Relaxed structures: CrCdSTe

Films of CrCdSTe with (11-20) faces were cut to different thicknesses. Each has the bulk's composition, and bare surfaces. Indices refer to the conventional cell of the ordered crystal (P3m1). The in-plane lattice was held at the bulk's, and all atoms relaxed.

CrCdSTe (P3m1), spin-polarized, relaxed in PBEsol (GPAW):
{"group": "P3m1", "cell": {"a": 3.809, "c": 6.663}, "sites": [["Cd", "1a", 0, 0, 0.0266], ["Cr", "1a", 0, 0, 0.4681], ["S", "1b", "1/3", "2/3", 0.2957], ["Te", "1c", "2/3", "1/3", 0.7096]]}

The (11-20) surface of CrCdSTe (P3m1), 3.8 Å film, spin-polarized, relaxed in PBEsol (GPAW):
8
Lattice="6.6621 0 0 0 6.5976 0 0 0 14.9056" pbc="T T F"
Te 1.751 4.948 5.937
S 4.815 1.649 6.557
Cd 0.013 0 7.453
Cr 3.414 0 7.453
Cd 0.013 3.299 7.453
Cr 3.414 3.299 7.453
S 4.815 4.948 8.348
Te 1.751 1.649 8.969

The (11-20) surface of CrCdSTe (P3m1), 5.7 Å film, spin-polarized, relaxed in PBEsol (GPAW):
12
Lattice="6.6621 0 0 0 6.5976 0 0 0 16.8113" pbc="T T F"
Te 1.678 4.869 5.742
S 4.489 1.689 6.308
Cd 6.261 3.371 6.59
Cr 3.279 3.328 7.2
Cr 4.164 0.768 8.406
Te 1.496 1.83 8.406
S 4.541 4.885 8.406
Cd 1.69 5.59 8.406
Cr 3.279 3.328 9.611
Cd 6.261 3.371 10.221
S 4.489 1.689 10.503
Te 1.678 4.869 11.069

The (11-20) surface of CrCdSTe (P3m1), 7.6 Å film, spin-polarized, relaxed in PBEsol (GPAW):
16
Lattice="6.6621 0 0 0 6.5976 0 0 0 18.7169" pbc="T T F"
Te 2.251 5.23 6.138
Cd 6.354 3.774 6.325
S 4.673 1.02 6.826
Cr 3.811 3.159 7.037
Cd 0.106 6.414 7.784
Te 1.591 2.222 8.325
Cr 3.322 0.006 8.412
S 4.54 4.566 8.653
S 4.54 1.267 10.064
Cr 3.322 3.305 10.305
Te 1.591 5.521 10.392
Cd 0.106 3.115 10.933
Cr 3.811 6.458 11.68
S 4.673 4.319 11.891
Cd 6.354 0.475 12.392
Te 2.251 1.931 12.579
